Monoclinic Pd3Ag2Sn from first principles

The starting structure is a calculated one from the Alexandria database (agm003433242).

How was it computed?
r2SCAN: meta-GGA DFT (our DFT code), gave the structure
HSE06: hybrid DFT (our DFT code), at the r2SCAN geometry
PBEsol: plane-wave DFT (our DFT code), relaxed for itself
PET-OMat-S: machine-learned potential, relaxed for itself

Computing times, on virtual CPUs of a shared AMD EPYC server
Method | k-points | One run
r2SCAN (our DFT code) | 8×6×5 | 2.5 min on 2 CPUs
r2SCAN (VASP) | 8×6×5 | not given
PBEsol (our DFT code) | 8×6×5 | 2.5 min on 1 CPU
r2SCAN+SOC (our DFT code) | 8×6×5 | 1.9 min on 8 CPUs
HSE06 (our DFT code) | 8×6×5 | 1.7 min on 12 CPUs
PET-OMat-S | n/a | under 1 s on 1 CPU
PBEsol+DMFT (w2dynamics) | 8×6×6 | not given
One run is the wall time to compute the 12-atom cell from scratch, at fixed geometry with those k-points, plus any analysis of its bands, orbitals and charges, which differs between methods. DMFT's k-points and times are for primitive cells, which can have fewer atoms, and one run covers its bands and all the iterations of its loop.

HSE06 tends to make a metal's bands too wide and its moments too large, so a GGA is often nearer to measurement. The density of states is a broadened average over interpolated bands, and can be 20% or more from the value at the Fermi level itself.

Where are the atoms?
The crystal is monoclinic (P2/m). Its primitive cell in POSCAR format:
Pd3Ag2Sn
1.0
4.7126 0 -0.0544
0 6.0012 0
-1.2203 0 7.0255
Pd Ag Sn
6 4 2
Direct
0 0.2507 0
0 0.7493 0
0.3064 0.2597 0.6546
0.6936 0.7403 0.3454
0.6936 0.2597 0.3454
0.3064 0.7403 0.6546
0.5 0 0
0.5 0.5 0
0.1873 0 0.327
0.8127 0 0.673
0.1832 0.5 0.3165
0.8168 0.5 0.6835

What does the calculation predict?
Property | Method and value
Formation energy (eV/atom) | r2SCAN gives −0.295, PBEsol gives −0.306, PET-OMat-S gives −0.298
Volume per atom (Å³) | r2SCAN gives 16.52, PBEsol gives 16.07, PET-OMat-S gives 16.97
Bulk modulus (GPa) | PBEsol gives 152, PET-OMat-S gives 121
Density of states within 0.4 eV of E_F (states/eV per atom) | r2SCAN gives 0.31, HSE06 gives 0.26, PBEsol gives 0.33
Shear modulus (GPa) | PBEsol gives 36, PET-OMat-S gives 35
Debye temperature from elasticity (K) | PBEsol gives 237, PET-OMat-S gives 238

It has no band gap in r2SCAN. It has none in HSE06 either. Dynamical mean-field theory (PBEsol+DMFT in w2dynamics; U = 5.1 eV and J = 0.7 eV on Pd d) describes the paramagnet at 600 K. Such results depend on U and J. The paramagnet is a Fermi liquid. It has a mass enhancement of 1.0 and no large unscreened d moment.

What is known of its stability?
At 0 K, PBEsol finds no imaginary vibration at the zone centre.